Relaxed structures: MoN

In MoN, a fraction x of the Mo atoms was replaced by W. Every composition used one cell of 16 atoms with 8 of these sites, and the atoms and the lattice relaxed.

MoN (Cmcm), relaxed in r2SCAN:
{"group": "Cmcm", "cell": {"a": 2.848, "b": 4.927, "c": 11.389}, "sites": [["Mo", "4a", 0, 0, 0], ["Mo", "4c", 0, 0.0003, 0.25], ["N", "8f", 0, 0.3337, 0.13]]}

MoN (Cmcm), relaxed in PBEsol:
{"group": "Cmcm", "cell": {"a": 2.834, "b": 4.904, "c": 11.296}, "sites": [["Mo", "4a", 0, 0, 0], ["Mo", "4c", 0, 0.0001, 0.25], ["N", "8f", 0, 0.3337, 0.1291]]}

Mo7WN8 (C2/m), relaxed in PBEsol:
{"group": "C2/m", "cell": {"a": 23.171, "b": 2.833, "c": 4.902, "beta": 102.21}, "sites": [["Mo", "2d", 0, 0.5, 0.5], ["Mo", "4i", 0.1251, 0.5, 0.6257], ["Mo", "4i", 0.1255, 0, 0.1248], ["Mo", "4i", 0.25, 0.5, 0.7497], ["N", "4i", 0.0644, 0.5, 0.2288], ["N", "4i", 0.0645, 0, 0.7331], ["N", "4i", 0.1855, 0, 0.8514], ["N", "4i", 0.1857, 0.5, 0.3525], ["W", "2a", 0, 0, 0]]}

Mo3W5N8 (C2/m), relaxed in r2SCAN:
{"group": "C2/m", "cell": {"a": 23.539, "b": 2.842, "c": 4.918, "beta": 102.02}, "sites": [["Mo", "2d", 0, 0.5, 0.5], ["Mo", "4i", 0.1248, 0, 0.1249], ["N", "4i", 0.0646, 0.5, 0.2311], ["N", "4i", 0.0655, 0, 0.732], ["N", "4i", 0.184, 0, 0.8474], ["N", "4i", 0.1858, 0.5, 0.3557], ["W", "2a", 0, 0, 0], ["W", "4i", 0.1245, 0.5, 0.6238], ["W", "4i", 0.2496, 0, 0.2485]]}

Mo3W5N8 (C2/m), relaxed in PBEsol:
{"group": "C2/m", "cell": {"a": 23.354, "b": 2.833, "c": 4.902, "beta": 102.08}, "sites": [["Mo", "2d", 0, 0.5, 0.5], ["Mo", "4i", 0.1248, 0, 0.1247], ["N", "4i", 0.0641, 0.5, 0.2303], ["N", "4i", 0.0649, 0, 0.7315], ["N", "4i", 0.1846, 0, 0.8481], ["N", "4i", 0.1861, 0.5, 0.3555], ["W", "2a", 0, 0, 0], ["W", "4i", 0.1245, 0.5, 0.6237], ["W", "4i", 0.2495, 0, 0.2484]]}

MoW7N8 (Imm2), relaxed in PBEsol:
{"group": "Imm2", "cell": {"a": 2.833, "b": 22.942, "c": 4.902}, "sites": [["Mo", "2a", 0, 0, 0.9994], ["N", "4d", 0, 0.0601, 0.3357], ["N", "4d", 0, 0.1899, 0.6669], ["N", "4d", 0, 0.3098, 0.6662], ["N", "4d", 0, 0.4389, 0.3312], ["W", "2b", 0, 0.5, 0.0013], ["W", "4d", 0, 0.1242, 0.0005], ["W", "4d", 0, 0.25, 0.9999], ["W", "4d", 0, 0.3752, 0.9992]]}

WN (Cmcm), relaxed in r2SCAN:
{"group": "Cmcm", "cell": {"a": 2.839, "b": 4.916, "c": 11.589}, "sites": [["N", "8f", 0, 0.3329, 0.1311], ["W", "4a", 0, 0, 0], ["W", "4c", 0, 0.0004, 0.75]]}

WN (Cmcm), relaxed in PBEsol:
{"group": "Cmcm", "cell": {"a": 2.834, "b": 4.904, "c": 11.487}, "sites": [["N", "8f", 0, 0.1668, 0.6299], ["W", "4b", 0, 0.5, 0], ["W", "4c", 0, 0.4999, 0.25]]}
